Relaxed structures: As2SSe2

In As2SSe2, every As atom was replaced by P or Bi. Each began in the structure of As2SSe2, and the atoms and the lattice relaxed within its symmetry.

As2SSe2 (R-3m), relaxed in rVV10 (our DFT code):
{"group": "R-3m", "cell": {"a": 3.812, "c": 27.621}, "sites": [["As", "6c", 0, 0, 0.3941], ["S", "3a", 0, 0, 0], ["Se", "6c", 0, 0, 0.2184]]}

As2SSe2 (R-3m), relaxed in optB86b-vdW (VASP):
{"group": "R-3m", "cell": {"a": 3.745, "c": 27.401}, "sites": [["As", "6c", 0, 0, 0.3932], ["S", "3a", 0, 0, 0], ["Se", "6c", 0, 0, 0.2189]]}

As2SSe2 (R-3m), relaxed in r2SCAN+D4 (our DFT code):
{"group": "R-3m", "cell": {"a": 3.716, "c": 27.87}, "sites": [["As", "6c", 0, 0, 0.3921], ["S", "3a", 0, 0, 0], ["Se", "6c", 0, 0, 0.2218]]}

As2SSe2 (R-3m), relaxed in LDA (SIESTA):
{"group": "R-3m", "cell": {"a": 3.736, "c": 26.588}, "sites": [["As", "6c", 0, 0, 0.3941], ["S", "3a", 0, 0, 0], ["Se", "6c", 0, 0, 0.2163]]}

P2SSe2 (R-3m), unstable to distortion according to a learned potential, relaxed in rVV10 (our DFT code):
{"group": "R-3m", "cell": {"a": 3.651, "c": 27.159}, "sites": [["P", "6c", 0, 0, 0.3918], ["S", "3a", 0, 0, 0], ["Se", "6c", 0, 0, 0.2217]]}

P2SSe2 (R-3m), unstable to distortion according to a learned potential, relaxed in r2SCAN+D3(BJ) (our DFT code):
{"group": "R-3m", "cell": {"a": 3.557, "c": 27.033}, "sites": [["P", "6c", 0, 0, 0.39], ["S", "3a", 0, 0, 0], ["Se", "6c", 0, 0, 0.2241]]}

P2SSe2 (R-3m), unstable to distortion according to a learned potential, relaxed in optB86b-vdW (VASP):
{"group": "R-3m", "cell": {"a": 3.586, "c": 26.864}, "sites": [["P", "6c", 0, 0, 0.3908], ["S", "3a", 0, 0, 0], ["Se", "6c", 0, 0, 0.2222]]}

P2SSe2 (R-3m), unstable to distortion according to a learned potential, relaxed in LDA (SIESTA):
{"group": "R-3m", "cell": {"a": 3.566, "c": 26.196}, "sites": [["P", "6c", 0, 0, 0.3905], ["S", "3a", 0, 0, 0], ["Se", "6c", 0, 0, 0.2209]]}

Bi2SSe2 (R-3m), relaxed in HSE06+D3 (VASP):
{"group": "R-3m", "cell": {"a": 4.083, "c": 29.066}, "sites": [["Bi", "6c", 0, 0, 0.3958], ["S", "3a", 0, 0, 0], ["Se", "6c", 0, 0, 0.2171]]}

Bi2SSe2 (R-3m), relaxed in rVV10 (our DFT code):
{"group": "R-3m", "cell": {"a": 4.177, "c": 28.587}, "sites": [["Bi", "6c", 0, 0, 0.3977], ["S", "3a", 0, 0, 0], ["Se", "6c", 0, 0, 0.2126]]}

Bi2SSe2 (R-3m), relaxed in r2SCAN+D3(BJ) (our DFT code):
{"group": "R-3m", "cell": {"a": 4.093, "c": 28.914}, "sites": [["Bi", "6c", 0, 0, 0.3963], ["S", "3a", 0, 0, 0], ["Se", "6c", 0, 0, 0.2159]]}

Bi2SSe2 (R-3m), relaxed in optB86b-vdW (VASP):
{"group": "R-3m", "cell": {"a": 4.111, "c": 28.494}, "sites": [["Bi", "6c", 0, 0, 0.397], ["S", "3a", 0, 0, 0], ["Se", "6c", 0, 0, 0.2132]]}

Bi2SSe2 (R-3m), relaxed in r2SCAN+D4 (our DFT code):
{"group": "R-3m", "cell": {"a": 4.099, "c": 29.12}, "sites": [["Bi", "6c", 0, 0, 0.3959], ["S", "3a", 0, 0, 0], ["Se", "6c", 0, 0, 0.2166]]}

Bi2SSe2 (R-3m), relaxed in LDA (SIESTA):
{"group": "R-3m", "cell": {"a": 4.094, "c": 27.506}, "sites": [["Bi", "6c", 0, 0, 0.3982], ["S", "3a", 0, 0, 0], ["Se", "6c", 0, 0, 0.2102]]}

P2SSe2 (R-3m), held on the lattice of As2SSe2, relaxed in HSE06+D3 (VASP):
{"group": "R-3m", "cell": {"a": 3.688, "c": 27.823}, "sites": [["P", "6c", 0, 0, 0.387], ["S", "3a", 0, 0, 0], ["Se", "6c", 0, 0, 0.2305]]}

P2SSe2 (R-3m), held on the lattice of As2SSe2, relaxed in rVV10 (our DFT code):
{"group": "R-3m", "cell": {"a": 3.81, "c": 27.616}, "sites": [["P", "6c", 0, 0, 0.3906], ["S", "3a", 0, 0, 0], ["Se", "6c", 0, 0, 0.2251]]}

P2SSe2 (R-3m), held on the lattice of As2SSe2, relaxed in r2SCAN+D3(BJ) (our DFT code):
{"group": "R-3m", "cell": {"a": 3.71, "c": 27.709}, "sites": [["P", "6c", 0, 0, 0.388], ["S", "3a", 0, 0, 0], ["Se", "6c", 0, 0, 0.2285]]}

P2SSe2 (R-3m), held on the lattice of As2SSe2, relaxed in optB86b-vdW (VASP):
{"group": "R-3m", "cell": {"a": 3.742, "c": 27.416}, "sites": [["P", "6c", 0, 0, 0.389], ["S", "3a", 0, 0, 0], ["Se", "6c", 0, 0, 0.2264]]}

P2SSe2 (R-3m), held on the lattice of As2SSe2, relaxed in LDA (SIESTA):
{"group": "R-3m", "cell": {"a": 3.734, "c": 26.613}, "sites": [["P", "6c", 0, 0, 0.3889], ["S", "3a", 0, 0, 0], ["Se", "6c", 0, 0, 0.2249]]}
